Computed properties of WMo2O6 (P42/mnm)

The starting structure is a calculated one from the Alexandria database (agm005648470).

Method
r2SCAN: meta-GGA DFT (our DFT code), gave the structure
HSE06: hybrid DFT (our DFT code), at the r2SCAN geometry
PBEsol: plane-wave DFT (our DFT code), relaxed for itself

Computing times, on virtual CPUs of a shared Intel Xeon server
Method | k-points | One run
r2SCAN (our DFT code) | 7×7×4 | 2 min on 1 CPU
r2SCAN (VASP) | 7×7×4 | not given
PBEsol (our DFT code) | 7×7×4 | 80 s on 1 CPU
TASK (VASP) | 7×7×4 | not given
r2SCAN+rVV10 (our DFT code) | 7×7×4 | 76 s on 1 CPU
HSE06 (our DFT code) | 7×7×4 | 96 s on 8 CPUs
PBEsol+DMFT (w2dynamics) | 8×8×4 | not given
One run is the wall time to compute the 18-atom cell from scratch, at fixed geometry with those k-points, plus any analysis of its bands, orbitals and charges, which differs between methods. DMFT's k-points and times are for primitive cells, which can have fewer atoms, and one run covers its bands and all the iterations of its loop.

HSE06 tends to make a metal's bands too wide and its moments too large, so a GGA is often nearer to measurement. The density of states is a broadened average over interpolated bands, and can be 20% or more from the value at the Fermi level itself.

Structure
Tetragonal, P42/mnm (No. 136), with a = 4.931 Å, c = 8.114 Å
O 4f (0.276, 0.276, 0), 8j (0.284, 0.284, 0.335)
Mo 4e (0, 0, 0.336)
W 2a (0, 0, 0)

Properties
Property | Method and value
Formation energy (eV/atom) | r2SCAN gives −2.043, PBEsol gives −1.979
Volume per atom (Å³) | r2SCAN gives 10.96, PBEsol gives 10.86
Bulk modulus (GPa) | PBEsol gives 293
Density of states within 0.4 eV of E_F (states/eV per atom) | r2SCAN gives 0.35, HSE06 gives 0.25, PBEsol gives 0.35
Shear modulus (GPa) | PBEsol gives 147
Highest phonon at Γ (cm⁻¹) | PBEsol gives 742

It has no band gap in r2SCAN, and the states at the Fermi level are mainly Mo d and W d. It has none in HSE06 either. The machine-learned potential PET-OMat-S has no result, as it relaxes the parent to another structure. Dynamical mean-field theory (PBEsol+DMFT in w2dynamics; U = 3.7 eV and J = 0.53 eV on Mo d; a static U of 8 eV on O p) describes the paramagnet at 600 K. Such results depend on U and J, and some true Mott insulators stay metals. The paramagnet is a Fermi liquid. It has a mass enhancement of 1.2 and no large unscreened d moment.

Stability
At 0 K, PBEsol finds no imaginary vibration at the zone centre.